Relaxed structures: Ca2AgGa3Ge4

The amount of Cu in Ca2AgGa3Ge4 was varied, by putting it in place of one Ag atom in cells of 60 and 40 atoms. In each cell the atoms and the lattice relaxed.

Ca2AgGa3Ge4 (P-4m2), relaxed in r2SCAN:
{"group": "P-4m2", "cell": {"a": 4.527, "c": 10.13}, "sites": [["Ag", "1a", 0, 0, 0], ["Ca", "2g", 0, 0.5, 0.2465], ["Ga", "1b", 0.5, 0.5, 0], ["Ga", "2g", 0, 0.5, 0.6241], ["Ge", "1c", 0.5, 0.5, 0.5], ["Ge", "1d", 0, 0, 0.5], ["Ge", "2g", 0, 0.5, 0.865]]}

Ca2AgGa3Ge4 (P-4m2), relaxed in HSE06:
{"group": "P-4m2", "cell": {"a": 4.541, "c": 10.214}, "sites": [["Ag", "1a", 0, 0, 0], ["Ca", "2g", 0, 0.5, 0.2463], ["Ga", "1b", 0.5, 0.5, 0], ["Ga", "2g", 0, 0.5, 0.6249], ["Ge", "1c", 0.5, 0.5, 0.5], ["Ge", "1d", 0, 0, 0.5], ["Ge", "2g", 0, 0.5, 0.8649]]}

Cu substituting for Ag in Ca2AgGa3Ge4 (P-4m2), 16.7% Cu, relaxed in PBEsol (doubtful: the cells may differ in a second way, such as a distortion that only some of them made, so their differences needn't come from the stated change):
60
Lattice="-9.2313 4.3856 0 4.619 4.3988 9.9894 4.619 4.3988 -9.9894" pbc="T T T"
Cu 4.619 4.399 -9.955
Ca 0.003 6.592 -7.555
Ga 2.276 4.384 -6.284
Ga -2.269 8.799 -6.284
Ge 4.619 4.399 -5.109
Ge -0.02 4.351 -5.041
Ge -2.291 6.61 -4.992
Ge 2.297 6.573 -4.992
Ge 0.026 8.832 -5.041
Ge 2.303 2.215 -4.941
Ge -2.296 10.968 -4.941
Ga -4.588 6.607 -3.796
Ga 0.003 6.592 -3.806
Ga 4.595 6.577 -3.796
Ca -2.314 4.381 -2.468
Ca 2.28 4.389 -2.476
Ca -2.273 8.794 -2.476
Ca 2.321 8.802 -2.468
Ge -4.405 6.599 -1.377
Ge 0.003 6.592 -1.379
Ge 4.412 6.584 -1.377
Ge 0.211 2.081 -1.218
Ge -0.205 11.102 -1.218
Ga -2.22 2.191 -0.119
Ga -6.671 6.614 -0.081
Ga 6.678 6.57 -0.081
Ga 2.227 10.992 -0.119
Ag -0.072 4.373 0.037
Ga -2.209 6.579 -0.028
Ga 2.215 6.605 -0.028
Ag 0.079 8.81 0.037
Ag -4.731 4.43 0.055
Ag 4.619 4.399 0.06
Ag 4.738 8.753 0.055
Ge -7.096 4.415 1.269
Ge -2.409 4.378 1.328
Ge 2.268 4.402 1.339
Ge -2.261 8.781 1.339
Ge 2.415 8.805 1.328
Ge 7.102 8.768 1.269
Ca 0.028 2.183 2.405
Ca -0.022 11 2.405
Ca -4.568 6.615 2.524
Ca 0.003 6.592 2.519
Ca 4.574 6.568 2.524
Ga -2.267 4.401 3.767
Ga 2.33 4.397 3.783
Ga -2.323 8.786 3.783
Ga 2.273 8.782 3.767
Ge 0.025 4.406 4.956
Ge 4.619 4.399 5
Ge -0.018 8.777 4.956
Ge -2.332 6.591 5.093
Ge 2.339 6.592 5.093
Ga -4.64 6.596 6.326
Ga 0.003 6.592 6.273
Ga 4.647 6.587 6.326
Ca 2.293 4.399 7.551
Ca -2.287 8.784 7.551
Ge 0.003 6.592 8.715

Cu substituting for Ag in Ca2AgGa3Ge4 (P-4m2), 16.7% Cu, relaxed in r2SCAN (doubtful: the cells may differ in a second way, such as a distortion that only some of them made, so their differences needn't come from the stated change):
60
Lattice="-9.2989 4.3904 0 4.6568 4.412 10.0487 4.6568 4.412 -10.0487" pbc="T T T"
Cu 4.657 4.412 -10.021
Ca 0.007 6.607 -7.59
Ga 2.305 4.412 -6.309
Ga -2.29 8.803 -6.309
Ge -0.01 4.356 -5.072
Ge 4.657 4.412 -5.115
Ge 0.025 8.859 -5.072
Ge -6.93 6.623 -4.98
Ge -2.286 6.611 -5.025
Ge 2.3 6.604 -5.025
Ge 6.945 6.591 -4.98
Ga -4.587 6.6 -3.824
Ga 0.007 6.607 -3.829
Ga 4.602 6.615 -3.824
Ca -2.324 4.38 -2.493
Ca 2.313 4.391 -2.504
Ca -2.299 8.824 -2.504
Ca 2.339 8.834 -2.493
Ge -4.446 6.608 -1.396
Ge 0.007 6.607 -1.394
Ge 4.461 6.606 -1.396
Ge 0.22 2.082 -1.26
Ge -0.206 11.133 -1.26
Ga -2.227 2.209 -0.119
Ga -6.738 6.606 -0.081
Ga 6.753 6.608 -0.081
Ga 2.241 11.006 -0.119
Ag -0.078 4.368 0.038
Ga -2.232 6.607 -0.043
Ga 2.246 6.607 -0.043
Ag 0.092 8.847 0.038
Ag -4.776 4.436 0.066
Ag 4.657 4.412 0.068
Ag 4.79 8.778 0.066
Ge -7.154 4.4 1.297
Ge 7.169 8.815 1.297
Ge -2.428 4.411 1.354
Ge 2.288 4.404 1.364
Ge -2.273 8.811 1.364
Ge 2.443 8.804 1.354
Ca 0.04 2.181 2.44
Ca -0.025 11.033 2.44
Ca 0.007 6.607 2.538
Ca -4.605 6.631 2.555
Ca 4.619 6.583 2.555
Ga -2.28 4.421 3.8
Ga 2.35 4.406 3.817
Ga -2.335 8.808 3.817
Ga 2.295 8.794 3.8
Ge 0.029 4.436 4.982
Ge 4.657 4.412 5.022
Ge -0.014 8.778 4.982
Ge -2.368 6.608 5.128
Ge 2.383 6.606 5.128
Ga -4.715 6.615 6.334
Ga 0.007 6.607 6.302
Ga 4.729 6.599 6.334
Ca 2.311 4.427 7.585
Ca -2.297 8.787 7.585
Ge 0.007 6.607 8.753

Cu substituting for Ag in Ca2AgGa3Ge4 (P-4m2), 16.7% Cu, relaxed in HSE06 (doubtful: the cells may differ in a second way, such as a distortion that only some of them made, so their differences needn't come from the stated change):
60
Lattice="-9.3062 4.404 0 4.6663 4.4379 10.1294 4.6663 4.4379 -10.1294" pbc="T T T"
Cu 4.666 4.438 -10.118
Ca 0.013 6.64 -7.667
Ga 2.304 4.457 -6.377
Ga -2.277 8.822 -6.377
Ge 4.666 4.438 -5.157
Ge -0.017 4.383 -5.118
Ge -2.284 6.63 -5.074
Ge 2.311 6.649 -5.074
Ge 0.043 8.897 -5.118
Ge 2.388 2.272 -5.038
Ge -2.361 11.007 -5.038
Ga -4.582 6.623 -3.851
Ga 0.013 6.64 -3.86
Ga 4.608 6.657 -3.851
Ca -2.305 4.404 -2.51
Ca 2.336 4.423 -2.537
Ca -2.31 8.857 -2.537
Ca 2.332 8.876 -2.51
Ge -4.42 6.631 -1.411
Ge 0.013 6.64 -1.415
Ge 4.447 6.649 -1.411
Ge 0.284 2.103 -1.276
Ge -0.257 11.177 -1.276
Ga -2.201 2.228 -0.124
Ga -6.714 6.631 -0.062
Ga 6.741 6.648 -0.062
Ga 2.228 11.052 -0.124
Ag -0.054 4.391 0.033
Ga -2.217 6.649 -0.031
Ga 2.243 6.631 -0.031
Ag 0.081 8.888 0.033
Ag 4.666 4.438 0.054
Ag -4.76 4.453 0.065
Ag 4.786 8.827 0.065
Ge -7.148 4.403 1.304
Ge 7.174 8.877 1.304
Ge -2.417 4.445 1.368
Ge 2.301 4.422 1.392
Ge 2.443 8.835 1.368
Ge -2.275 8.858 1.392
Ca 0.056 2.187 2.453
Ca -0.03 11.093 2.453
Ca 0.013 6.64 2.569
Ca 4.619 6.622 2.582
Ca -4.592 6.658 2.582
Ga -2.259 4.448 3.824
Ga 2.285 8.832 3.824
Ga 2.369 4.426 3.857
Ga -2.342 8.854 3.857
Ge 0.048 4.467 5.032
Ge -0.021 8.813 5.032
Ge 4.666 4.438 5.085
Ge -2.379 6.634 5.18
Ge 2.406 6.645 5.18
Ga -4.747 6.633 6.39
Ga 0.013 6.64 6.369
Ga 4.773 6.647 6.39
Ca 2.305 4.462 7.646
Ca -2.279 8.818 7.646
Ge 0.013 6.64 8.835

Cu substituting for Ag in Ca2AgGa3Ge4 (P-4m2), 25% Cu, relaxed in PBEsol:
{"group": "F222", "cell": {"a": 12.739, "b": 12.74, "c": 19.921}, "sites": [["Ag", "4b", 0, 0, 0.5], ["Ag", "8h", 0.25, 0.25, 0.5021], ["Ca", "16k", 0.1244, 0.1246, 0.6243], ["Ca", "16k", 0.1245, 0.1243, 0.1215], ["Cu", "4a", 0, 0, 0], ["Ga", "8e", 0.2465, 0, 0.5], ["Ga", "8f", 0, 0.248, 0.5], ["Ga", "16k", 0.1248, 0.1249, 0.3106], ["Ga", "16k", 0.1255, 0.1253, 0.8138], ["Ge", "4c", 0.25, 0.25, 0.25], ["Ge", "4d", 0.25, 0.25, 0.75], ["Ge", "8g", 0, 0, 0.2484], ["Ge", "8i", 0.25, 0.0016, 0.75], ["Ge", "8j", 0.0019, 0.25, 0.75], ["Ge", "16k", 0.1193, 0.1184, 0.9366], ["Ge", "16k", 0.125, 0.1259, 0.4325]]}

Cu substituting for Ag in Ca2AgGa3Ge4 (P-4m2), 25% Cu, relaxed in r2SCAN:
{"group": "F222", "cell": {"a": 12.803, "b": 12.803, "c": 20.04}, "sites": [["Ag", "4b", 0, 0, 0.5], ["Ag", "8h", 0.25, 0.25, 0.0023], ["Ca", "16k", 0.1244, 0.1244, 0.8781], ["Ca", "16k", 0.1245, 0.1244, 0.3754], ["Cu", "4a", 0, 0, 0], ["Ga", "8e", 0.2484, 0, 0.5], ["Ga", "8f", 0, 0.2475, 0.5], ["Ga", "16k", 0.1251, 0.1253, 0.1868], ["Ga", "16k", 0.1251, 0.1249, 0.6894], ["Ge", "4c", 0.25, 0.25, 0.25], ["Ge", "4d", 0.25, 0.25, 0.75], ["Ge", "8g", 0, 0, 0.2489], ["Ge", "8i", 0.25, 0.0016, 0.25], ["Ge", "8j", 0.0012, 0.25, 0.25], ["Ge", "16k", 0.1185, 0.1191, 0.0645], ["Ge", "16k", 0.1257, 0.1251, 0.5679]]}

Cu substituting for Ag in Ca2AgGa3Ge4 (P-4m2), 25% Cu, relaxed in HSE06:
{"group": "F222", "cell": {"a": 12.836, "b": 12.836, "c": 20.226}, "sites": [["Ag", "4b", 0, 0, 0.5], ["Ag", "8h", 0.25, 0.25, 0.0024], ["Ca", "16k", 0.1242, 0.1242, 0.3752], ["Ca", "16k", 0.1244, 0.1246, 0.8778], ["Cu", "4a", 0, 0, 0], ["Ga", "8e", 0.2487, 0, 0.5], ["Ga", "8f", 0, 0.2478, 0.5], ["Ga", "16k", 0.1251, 0.1249, 0.6891], ["Ga", "16k", 0.1252, 0.1254, 0.1868], ["Ge", "4c", 0.25, 0.25, 0.25], ["Ge", "4d", 0.25, 0.25, 0.75], ["Ge", "8g", 0, 0, 0.2489], ["Ge", "8i", 0.25, 0.0014, 0.25], ["Ge", "8j", 0.0011, 0.25, 0.25], ["Ge", "16k", 0.119, 0.1196, 0.0651], ["Ge", "16k", 0.1257, 0.1251, 0.5681]]}
